Relaxed structures: K3TaNb2O9

Biaxial strain was applied to K3TaNb2O9 in the (001) plane. Positive strain is tensile. The atoms and the rest of the lattice relaxed, so that the only stress is the imposed one.

K3TaNb2O9 (Cm), relaxed in PBEsol (VASP):
{"group": "Cm", "cell": {"a": 5.649, "b": 16.935, "c": 4.006, "beta": 90.08}, "sites": [["K", "2a", 0.018, 0, 0.9829], ["K", "4b", 0.0162, 0.3331, 0.9851], ["Nb", "4b", 0.009, 0.1666, 0.4987], ["O", "2a", 0.0266, 0.5, 0.9732], ["O", "4b", 0.0261, 0.1668, 0.9704], ["O", "4b", 0.2765, 0.0835, 0.4725], ["O", "4b", 0.2768, 0.4167, 0.4726], ["O", "4b", 0.2775, 0.2503, 0.4717], ["Ta", "2a", 0.0106, 0.5, 0.4824]]}

K3TaNb2O9 (Cm), +1% biaxial strain in the (001) plane, relaxed in PBEsol (VASP):
{"group": "Cm", "cell": {"a": 5.705, "b": 17.104, "c": 3.966, "beta": 90.04}, "sites": [["K", "2a", 0.0159, 0, 0.9796], ["K", "4b", 0.0126, 0.3328, 0.9807], ["Nb", "4b", 0.0019, 0.1663, 0.4858], ["O", "2a", 0.0323, 0.5, 0.9772], ["O", "4b", 0.0312, 0.1667, 0.9759], ["O", "4b", 0.2788, 0.4163, 0.477], ["O", "4b", 0.279, 0.0828, 0.4768], ["O", "4b", 0.2799, 0.2513, 0.4766], ["Ta", "2a", 0.0045, 0.5, 0.478]]}

K3TaNb2O9 (Cm), +2% biaxial strain in the (001) plane, relaxed in PBEsol (VASP):
{"group": "Cm", "cell": {"a": 5.762, "b": 17.273, "c": 3.943, "beta": 90.0}, "sites": [["K", "2a", 0.0142, 0, 0.9787], ["K", "4b", 0.0099, 0.3327, 0.9788], ["Nb", "4b", 0.4974, 0.3339, 0.4789], ["O", "2a", 0.0366, 0.5, 0.9786], ["O", "4b", 0.0349, 0.1666, 0.9786], ["O", "4b", 0.2799, 0.4157, 0.4786], ["O", "4b", 0.2805, 0.0821, 0.4786], ["O", "4b", 0.2814, 0.2522, 0.4786], ["Ta", "2a", 0.0006, 0.5, 0.4787]]}

K3TaNb2O9 (Cm), +3% biaxial strain in the (001) plane, relaxed in PBEsol (VASP):
{"group": "Cm", "cell": {"a": 5.818, "b": 17.443, "c": 3.923, "beta": 90.0}, "sites": [["K", "2a", 0.0124, 0, 0.0213], ["K", "4b", 0.0073, 0.3327, 0.0213], ["Nb", "4b", 0.4935, 0.3341, 0.5214], ["O", "2a", 0.0404, 0.5, 0.0213], ["O", "4b", 0.0384, 0.1664, 0.0212], ["O", "4b", 0.2809, 0.4152, 0.5213], ["O", "4b", 0.2819, 0.0812, 0.5213], ["O", "4b", 0.2827, 0.2532, 0.5213], ["Ta", "2a", 0.4974, 0, 0.5213]]}

K3TaNb2O9 (Cm), +3% biaxial strain in the (001) plane, other dimensions held, relaxed in PBEsol (VASP):
{"group": "Cm", "cell": {"a": 5.818, "b": 17.443, "c": 4.006, "beta": 90.08}, "sites": [["K", "2a", 0.0132, 0, 0.9805], ["K", "4b", 0.0082, 0.3328, 0.9823], ["Nb", "4b", 0.4951, 0.3341, 0.4905], ["O", "2a", 0.0347, 0.5, 0.9763], ["O", "4b", 0.0332, 0.1663, 0.9722], ["O", "4b", 0.2822, 0.4154, 0.4764], ["O", "4b", 0.2833, 0.0815, 0.4758], ["O", "4b", 0.2843, 0.253, 0.4756], ["Ta", "2a", 0.499, 0, 0.4782]]}
